Relaxed structures: YInAlN3

Hydrostatic pressure was applied to YInAlN3. The atoms and the lattice relaxed at each pressure.

YInAlN3 (P4mm), at 3 GPa, relaxed in PBEsol (VASP):
{"group": "P4mm", "cell": {"a": 3.277, "c": 13.271}, "sites": [["Al", "1a", 0, 0, 0.0106], ["Al", "1a", 0, 0, 0.3249], ["In", "1b", 0.5, 0.5, 0.1691], ["In", "1b", 0.5, 0.5, 0.488], ["N", "1a", 0, 0, 0.1686], ["N", "1a", 0, 0, 0.4775], ["N", "1a", 0, 0, 0.8519], ["N", "1b", 0.5, 0.5, 0.0116], ["N", "1b", 0.5, 0.5, 0.328], ["N", "1b", 0.5, 0.5, 0.6653], ["Y", "1a", 0, 0, 0.6576], ["Y", "1b", 0.5, 0.5, 0.8467]]}

YInAlN3 (P4mm), at 6 GPa, relaxed in PBEsol (VASP):
{"group": "P4mm", "cell": {"a": 3.258, "c": 13.218}, "sites": [["Al", "1a", 0, 0, 0.0103], ["Al", "1a", 0, 0, 0.325], ["In", "1b", 0.5, 0.5, 0.1691], ["In", "1b", 0.5, 0.5, 0.4884], ["N", "1a", 0, 0, 0.1686], ["N", "1a", 0, 0, 0.4777], ["N", "1a", 0, 0, 0.8515], ["N", "1b", 0.5, 0.5, 0.0114], ["N", "1b", 0.5, 0.5, 0.3282], ["N", "1b", 0.5, 0.5, 0.6655], ["Y", "1a", 0, 0, 0.6578], ["Y", "1b", 0.5, 0.5, 0.8463]]}

YInAlN3 (P4mm), at 12 GPa, relaxed in PBEsol (VASP):
{"group": "P4mm", "cell": {"a": 3.226, "c": 13.125}, "sites": [["Al", "1a", 0, 0, 0.0099], ["Al", "1a", 0, 0, 0.3252], ["In", "1b", 0.5, 0.5, 0.1691], ["In", "1b", 0.5, 0.5, 0.4891], ["N", "1a", 0, 0, 0.1685], ["N", "1a", 0, 0, 0.4781], ["N", "1a", 0, 0, 0.8509], ["N", "1b", 0.5, 0.5, 0.011], ["N", "1b", 0.5, 0.5, 0.3285], ["N", "1b", 0.5, 0.5, 0.666], ["Y", "1a", 0, 0, 0.6581], ["Y", "1b", 0.5, 0.5, 0.8456]]}
